Relaxed structures: TaFe2

In TaFe2, every Fe atom was replaced by Co or Ru. Each began in the structure of TaFe2, and the atoms and the lattice relaxed within its symmetry.

TaRu2 (Fd-3m), held on the lattice of TaFe2, relaxed in PBEsol (VASP):
{"group": "Fd-3m", "origin": 2, "cell": {"a": 6.702}, "sites": [["Ru", "16d", 0, 0, 0.5], ["Ta", "8a", 0.125, 0.125, 0.125]]}
